Relaxed structures: BaSr3Pd

One point defect at a time was put into BaSr3Pd: Pd vacancy; O interstitial. The perfect cell has 35 atoms. Its lattice was held, and the atoms relaxed.

BaSr3Pd (Pm-3m), relaxed in PBEsol:
{"group": "Pm-3m", "cell": {"a": 6.038}, "sites": [["Ba", "1a", 0, 0, 0], ["Pd", "1b", 0.5, 0.5, 0.5], ["Sr", "3c", 0, 0.5, 0.5]]}

A neutral Pd vacancy in BaSr3Pd (Pm-3m), 35-atom cell, relaxed in r2SCAN:
{"group": "R-3", "cell": {"a": 23.027, "c": 10.659}, "sites": [["Ba", "3a", 0, 0, 0], ["Ba", "18f", 0.0475, 0.2379, 0.6662], ["Pd", "18f", 0.0478, 0.239, 0.1654], ["Sr", "9e", 0, 0.5, 0], ["Sr", "18f", 0.0239, 0.6193, 0.3343], ["Sr", "18f", 0.0244, 0.1221, 0.3286], ["Sr", "18f", 0.0716, 0.857, 0]]}

A neutral Pd vacancy in BaSr3Pd (Pm-3m), 35-atom cell, relaxed in PBEsol:
{"group": "R-3", "cell": {"a": 22.591, "c": 10.458}, "sites": [["Ba", "3a", 0, 0, 0], ["Ba", "18f", 0.0475, 0.2377, 0.6662], ["Pd", "18f", 0.0477, 0.2384, 0.1662], ["Sr", "9e", 0, 0.5, 0], ["Sr", "18f", 0.0238, 0.6192, 0.3339], ["Sr", "18f", 0.0242, 0.1213, 0.3296], ["Sr", "18f", 0.0715, 0.8572, 0]]}

A neutral O interstitial in BaSr3Pd (Pm-3m), 35-atom cell, relaxed in r2SCAN:
36
Lattice="6.1542 -6.1542 -6.1542 -6.1542 0 -12.3084 12.3084 6.1542 0" pbc="T T T"
Ba 12.274 0 -17.986
Sr 0.003 -3.265 -15.389
Pd 3.072 -3.1 -15.383
Sr 6.154 -3.077 -15.386
Sr 3.05 -0.015 -15.359
Sr 9.48 0 -15.354
O 12.308 0 -15.386
Pd 9.244 3.06 -15.388
Ba 12.343 0 -12.785
Sr 3.102 -3.035 -12.297
Ba -0.078 -0.025 -12.309
Ba 6.232 0.025 -12.308
Sr 3.052 3.035 -12.32
Sr 9.231 3.077 -12.308
Sr -3.325 0 -9.263
Sr 3.104 0.015 -9.258
Sr 9.275 0.007 -9.259
Sr 12.302 3.02 -9.294
Pd 3.071 -3.069 -9.227
Sr 6.152 -3.144 -9.191
Pd 9.231 -3.077 -9.231
Sr 15.386 0 -9.231
Pd 3.082 3.1 -9.233
Pd 9.218 3.094 -9.229
Sr 6.151 3.265 -9.228
Ba -0.101 -0.029 -6.281
Sr 3.05 -3.024 -6.16
Sr 9.263 -3.031 -6.164
Ba 6.154 0 -6.154
Sr 3.046 3.031 -6.144
Sr 9.259 3.024 -6.148
Ba 12.409 0.029 -6.028
Sr 6.156 3.144 -3.118
Pd 9.237 3.069 -3.081
Sr 3.034 -0.007 -3.049
Sr 12.315 3.134 -3.014

A neutral O interstitial in BaSr3Pd (Pm-3m), 35-atom cell, relaxed in PBEsol:
36
Lattice="6.0377 -6.0377 -6.0377 -6.0377 0 -12.0754 12.0754 6.0377 0" pbc="T T T"
Ba 12.044 0.001 -17.635
Sr 0.003 -3.169 -15.096
Pd 3.017 -3.035 -15.093
Sr 6.038 -3.019 -15.094
Sr 3.002 -0.011 -15.074
Sr 9.26 0.001 -15.065
O 12.075 0 -15.094
Pd 9.066 3.01 -15.096
Ba 12.107 -0.001 -12.554
Sr 3.045 -2.977 -12.067
Ba -0.063 -0.022 -12.076
Ba 6.101 0.022 -12.075
Sr 2.993 2.977 -12.084
Sr 9.057 3.019 -12.075
Pd 3.013 -3.014 -9.053
Pd 9.057 -3.019 -9.057
Sr -3.223 -0.001 -9.086
Sr 3.036 0.011 -9.076
Sr 9.096 0.004 -9.087
Sr 15.094 0 -9.057
Pd 3.021 3.035 -9.058
Pd 9.048 3.027 -9.055
Sr 12.07 2.967 -9.113
Sr 6.035 3.169 -9.054
Sr 6.035 -3.073 -9.016
Ba -0.091 -0.02 -6.138
Sr 2.988 -2.966 -6.042
Sr 9.089 -2.973 -6.046
Ba 6.038 0 -6.038
Sr 2.986 2.973 -6.03
Sr 9.087 2.966 -6.034
Ba 12.166 0.02 -5.937
Sr 6.041 3.073 -3.059
Sr 2.98 -0.004 -2.988
Pd 9.062 3.014 -3.023
Sr 12.081 3.07 -2.962
